Relaxed structures: Mg4Zn3

In Mg4Zn3, one Mg atom in 24 (14-fold site) was replaced by Ag, Cd or In. All runs used one cell of 42 atoms, in which the atoms and the lattice relaxed.

Mg4Zn3 (P6/mmm), relaxed in r2SCAN:
{"group": "P6/mmm", "cell": {"a": 5.142, "c": 5.581}, "sites": [["Mg", "2c", "1/3", "2/3", 0], ["Mg", "2e", 0, 0, 0.25], ["Zn", "3g", 0, 0.5, 0.5]]}

Mg4Zn3 (P6/mmm), relaxed in PBEsol:
{"group": "P6/mmm", "cell": {"a": 5.127, "c": 5.571}, "sites": [["Mg", "2c", "1/3", "2/3", 0], ["Mg", "2e", 0, 0, 0.2497], ["Zn", "3g", 0, 0.5, 0.5]]}

Mg4Zn3 (P6/mmm), relaxed in r2SCAN+D3(BJ)-ATM:
{"group": "P6/mmm", "cell": {"a": 5.118, "c": 5.526}, "sites": [["Mg", "2c", "1/3", "2/3", 0], ["Mg", "2e", 0, 0, 0.2498], ["Zn", "3g", 0, 0.5, 0.5]]}

Ag substituting for Mg (14-fold site) in Mg4Zn3 (P6/mmm), 1 in 24, relaxed in r2SCAN:
{"group": "P6mm", "cell": {"a": 8.911, "c": 11.027}, "sites": [["Ag", "1a", 0, 0, 0.8788], ["Mg", "1a", 0, 0, 0.1187], ["Mg", "1a", 0, 0, 0.3749], ["Mg", "1a", 0, 0, 0.6317], ["Mg", "2b", "1/3", "2/3", 0.1249], ["Mg", "2b", "1/3", "2/3", 0.3751], ["Mg", "2b", "1/3", "2/3", 0.625], ["Mg", "2b", "1/3", "2/3", 0.8752], ["Mg", "6d", 0, 0.3317, 0.9973], ["Mg", "6d", 0, 0.333, 0.5014], ["Zn", "3c", 0, 0.5, 0.2511], ["Zn", "3c", 0, 0.5, 0.7514], ["Zn", "6e", 0.1664, 0.3328, 0.2483], ["Zn", "6e", 0.1666, 0.3332, 0.751]]}

Ag substituting for Mg (14-fold site) in Mg4Zn3 (P6/mmm), 1 in 24, relaxed in PBEsol:
{"group": "P6mm", "cell": {"a": 8.878, "c": 11.022}, "sites": [["Ag", "1a", 0, 0, 0.8779], ["Mg", "1a", 0, 0, 0.1183], ["Mg", "1a", 0, 0, 0.3749], ["Mg", "1a", 0, 0, 0.6312], ["Mg", "2b", "1/3", "2/3", 0.1248], ["Mg", "2b", "1/3", "2/3", 0.3753], ["Mg", "2b", "1/3", "2/3", 0.6249], ["Mg", "2b", "1/3", "2/3", 0.8754], ["Mg", "6d", 0, 0.3314, 0.9971], ["Mg", "6d", 0, 0.333, 0.5014], ["Zn", "3c", 0, 0.5, 0.2513], ["Zn", "3c", 0, 0.5, 0.7515], ["Zn", "6e", 0.1664, 0.3329, 0.248], ["Zn", "6e", 0.1665, 0.333, 0.7516]]}

Ag substituting for Mg (14-fold site) in Mg4Zn3 (P6/mmm), 1 in 24, relaxed in r2SCAN+D3(BJ)-ATM:
{"group": "P6mm", "cell": {"a": 8.866, "c": 10.939}, "sites": [["Ag", "1a", 0, 0, 0.8789], ["Mg", "1a", 0, 0, 0.119], ["Mg", "1a", 0, 0, 0.3751], ["Mg", "1a", 0, 0, 0.6314], ["Mg", "2b", "1/3", "2/3", 0.1248], ["Mg", "2b", "1/3", "2/3", 0.3752], ["Mg", "2b", "1/3", "2/3", 0.6249], ["Mg", "2b", "1/3", "2/3", 0.8752], ["Mg", "6d", 0, 0.3317, 0.9974], ["Mg", "6d", 0, 0.333, 0.5013], ["Zn", "3c", 0, 0.5, 0.251], ["Zn", "3c", 0, 0.5, 0.7513], ["Zn", "6e", 0.1664, 0.3328, 0.2484], ["Zn", "6e", 0.1666, 0.3333, 0.7509]]}

Cd substituting for Mg (14-fold site) in Mg4Zn3 (P6/mmm), 1 in 24, relaxed in r2SCAN:
{"group": "P6mm", "cell": {"a": 8.909, "c": 11.133}, "sites": [["Cd", "1a", 0, 0, 0.1203], ["Mg", "1a", 0, 0, 0.3725], ["Mg", "1a", 0, 0, 0.6249], ["Mg", "1a", 0, 0, 0.8761], ["Mg", "2b", "1/3", "2/3", 0.1244], ["Mg", "2b", "1/3", "2/3", 0.3755], ["Mg", "2b", "1/3", "2/3", 0.6248], ["Mg", "2b", "1/3", "2/3", 0.8745], ["Mg", "6d", 0, 0.3332, 0.4999], ["Mg", "6d", 0, 0.3335, 0.9999], ["Zn", "3c", 0, 0.5, 0.2461], ["Zn", "3c", 0, 0.5, 0.748], ["Zn", "6e", 0.1666, 0.3332, 0.7512], ["Zn", "6e", 0.1678, 0.3355, 0.2532]]}

Cd substituting for Mg (14-fold site) in Mg4Zn3 (P6/mmm), 1 in 24, relaxed in PBEsol:
{"group": "P6mm", "cell": {"a": 8.881, "c": 11.111}, "sites": [["Cd", "1a", 0, 0, 0.8794], ["Mg", "1a", 0, 0, 0.1236], ["Mg", "1a", 0, 0, 0.3751], ["Mg", "1a", 0, 0, 0.6274], ["Mg", "2b", "1/3", "2/3", 0.1253], ["Mg", "2b", "1/3", "2/3", 0.3753], ["Mg", "2b", "1/3", "2/3", 0.6244], ["Mg", "2b", "1/3", "2/3", 0.8758], ["Mg", "6d", 0, 0.3333, 0.5002], ["Mg", "6d", 0, 0.3334, 0.9999], ["Zn", "3c", 0, 0.5, 0.2521], ["Zn", "3c", 0, 0.5, 0.754], ["Zn", "6e", 0.1666, 0.3332, 0.2485], ["Zn", "6e", 0.1676, 0.3353, 0.7472]]}

Cd substituting for Mg (14-fold site) in Mg4Zn3 (P6/mmm), 1 in 24, relaxed in r2SCAN+D3(BJ)-ATM:
{"group": "P6mm", "cell": {"a": 8.869, "c": 11.022}, "sites": [["Cd", "1a", 0, 0, 0.8794], ["Mg", "1a", 0, 0, 0.1237], ["Mg", "1a", 0, 0, 0.375], ["Mg", "1a", 0, 0, 0.627], ["Mg", "2b", "1/3", "2/3", 0.1255], ["Mg", "2b", "1/3", "2/3", 0.3754], ["Mg", "2b", "1/3", "2/3", 0.6246], ["Mg", "2b", "1/3", "2/3", 0.8758], ["Mg", "6d", 0, 0.3332, 0.5001], ["Mg", "6d", 0, 0.3335, 0.0001], ["Zn", "3c", 0, 0.5, 0.2526], ["Zn", "3c", 0, 0.5, 0.7545], ["Zn", "6e", 0.1666, 0.3332, 0.2484], ["Zn", "6e", 0.1678, 0.3356, 0.7465]]}

In substituting for Mg (14-fold site) in Mg4Zn3 (P6/mmm), 1 in 24, relaxed in r2SCAN:
{"group": "P6mm", "cell": {"a": 8.913, "c": 11.19}, "sites": [["In", "1a", 0, 0, 0.8809], ["Mg", "1a", 0, 0, 0.1269], ["Mg", "1a", 0, 0, 0.3758], ["Mg", "1a", 0, 0, 0.6257], ["Mg", "2b", "1/3", "2/3", 0.1255], ["Mg", "2b", "1/3", "2/3", 0.3749], ["Mg", "2b", "1/3", "2/3", 0.6239], ["Mg", "2b", "1/3", "2/3", 0.8758], ["Mg", "6d", 0, 0.3332, 0.4991], ["Mg", "6d", 0, 0.3345, 0.0027], ["Zn", "3c", 0, 0.5, 0.2519], ["Zn", "3c", 0, 0.5, 0.7544], ["Zn", "6e", 0.1666, 0.3331, 0.2492], ["Zn", "6e", 0.1684, 0.3368, 0.7443]]}

In substituting for Mg (14-fold site) in Mg4Zn3 (P6/mmm), 1 in 24, relaxed in PBEsol:
{"group": "P6mm", "cell": {"a": 8.89, "c": 11.158}, "sites": [["In", "1a", 0, 0, 0.1192], ["Mg", "1a", 0, 0, 0.3746], ["Mg", "1a", 0, 0, 0.6241], ["Mg", "1a", 0, 0, 0.8732], ["Mg", "2b", "1/3", "2/3", 0.124], ["Mg", "2b", "1/3", "2/3", 0.3762], ["Mg", "2b", "1/3", "2/3", 0.6249], ["Mg", "2b", "1/3", "2/3", 0.8746], ["Mg", "6d", 0, 0.3332, 0.5008], ["Mg", "6d", 0, 0.3344, 0.9976], ["Zn", "3c", 0, 0.5, 0.2453], ["Zn", "3c", 0, 0.5, 0.7478], ["Zn", "6e", 0.1666, 0.3331, 0.751], ["Zn", "6e", 0.1682, 0.3364, 0.2556]]}

In substituting for Mg (14-fold site) in Mg4Zn3 (P6/mmm), 1 in 24, relaxed in r2SCAN+D3(BJ)-ATM:
{"group": "P6mm", "cell": {"a": 8.865, "c": 11.103}, "sites": [["In", "1a", 0, 0, 0.1192], ["Mg", "1a", 0, 0, 0.3746], ["Mg", "1a", 0, 0, 0.6242], ["Mg", "1a", 0, 0, 0.8731], ["Mg", "2b", "1/3", "2/3", 0.124], ["Mg", "2b", "1/3", "2/3", 0.3762], ["Mg", "2b", "1/3", "2/3", 0.625], ["Mg", "2b", "1/3", "2/3", 0.8746], ["Mg", "6d", 0, 0.3333, 0.5009], ["Mg", "6d", 0, 0.3345, 0.9976], ["Zn", "3c", 0, 0.5, 0.2454], ["Zn", "3c", 0, 0.5, 0.748], ["Zn", "6e", 0.1666, 0.3332, 0.7507], ["Zn", "6e", 0.1684, 0.3368, 0.2558]]}
